Crystal record: BaAuCuGe2 (I-4m2)

BaAuCuGe2 was built from BaAuAgGe2 (I-4m2) by replacing Ag by Cu.

Method
Structure relaxed by r2SCAN in our DFT code. Relaxed separately: PBEsol (our DFT code).

Computing times, on virtual CPUs of a shared AMD EPYC server
Method | k-points | One run
r2SCAN (our DFT code) | 8×8×8 | 61 s on 1 CPU
PBEsol (our DFT code) | 8×8×8 | 39 s on 1 CPU
SCAN+rVV10 (VASP) | 8×8×8 | not given
LAK (VASP) | 8×8×8 | not given
HSE06 (our DFT code) | 7×7×7 | 68 s on 4 CPUs
HSE03 (our DFT code) | 7×7×7 | 64 s on 4 CPUs
One run is the wall time to compute the 5-atom cell from scratch, at fixed geometry with those k-points, plus any analysis of its bands, orbitals and charges, which differs between methods.

The plasma energy is the unscreened one, from the bands' slopes on the Fermi surface, which was sampled on a fine grid of its own, and not on the k-mesh. It is not the plasmon's energy, which is shifted by transitions between bands. Among metals that have been measured, Drude fits to optical data mostly come within 10% of such values for simple and noble metals. They are up to about 40% lower for transition metals and their compounds, and lower still for strongly correlated ones. The mean over directions is a root mean square. Spin-orbit coupling can matter with Au: in tests on metals with 5d elements, it lowered the plasma energy by 5% typically and 17% at most. The product ρλ of resistivity and mean free path follows from the Fermi surface alone, which was sampled on a fine grid of its own, and not on the k-mesh. It assumes one mean free path λ for all electrons, and gives neither ρ nor λ by itself. The smaller it is, the less resistivity a thin film's or wire's surfaces add. As a guide to real films it is rough: among metals that have been measured, fits to resistivity against thickness match it for some, and are larger for most, at times tenfold. The mean over directions is a harmonic one. Spin-orbit coupling can matter with Au: in tests on W and Pt, it raised ρλ by 10 to 25%.

Structure
The crystal is tetragonal (I-4m2). Its primitive cell in extended XYZ format, in Å:
5
Lattice="0 -4.508 0 -4.508 0 0 2.254 -2.254 -5.2909" pbc="T T T"
Ge -2.254 -2.254 -1.345
Ge 0 -4.508 -3.946
Cu 0 -2.254 -2.645
Ba 0 0 0
Au -2.254 -4.508 -2.645

Stability
At 0 K, PBEsol finds an imaginary vibration in a supercell of 135 atoms, which may only come from too few k-points.

Properties
Method | Formation energy (eV/atom) | Volume per atom (Å³) | Drude plasma energy (mean over directions), in eV | Resistivity times mean free path, ρλ (mean over directions), in 10⁻¹⁶ Ω m²
r2SCAN | −0.423 | 21.50 | 5.15 | 15.0
PBEsol | −0.437 | 20.83 | 5.12 | 14.7

It has no band gap in r2SCAN. It has none in HSE06 or HSE03 either.